Relaxed structures: CaTi4O8

In CaTi4O8, every Ti atom was replaced by V, Ni or Zr. Each began in the structure of CaTi4O8, and the atoms and the lattice relaxed within its symmetry.

CaTi4O8 (R-3m), relaxed in PBEsol (VASP):
{"group": "R-3m", "cell": {"a": 5.851, "c": 16.812}, "sites": [["Ca", "3b", 0, 0, 0.5], ["O", "6c", 0, 0, 0.2742], ["O", "18h", 0.0067, 0.5033, 0.2685], ["Ti", "3a", 0, 0, 0], ["Ti", "9e", 0, 0.5, 0]]}

CaV4O8 (R-3m), spin-polarized, unstable to distortion according to a learned potential, relaxed in PBEsol (VASP):
{"group": "R-3m", "cell": {"a": 5.639, "c": 16.959}, "sites": [["Ca", "3b", 0, 0, 0.5], ["O", "6c", 0, 0, 0.2725], ["O", "18h", 0.0033, 0.5017, 0.2684], ["V", "3a", 0, 0, 0], ["V", "9e", 0, 0.5, 0]]}

CaZr4O8 (R-3m), held on the lattice of CaTi4O8, relaxed in PBEsol (VASP):
{"group": "R-3m", "cell": {"a": 5.85, "c": 16.816}, "sites": [["Ca", "3b", 0, 0, 0.5], ["O", "6c", 0, 0, 0.2641], ["O", "18h", 0.0042, 0.5021, 0.2595], ["Zr", "3a", 0, 0, 0], ["Zr", "9e", 0, 0.5, 0]]}
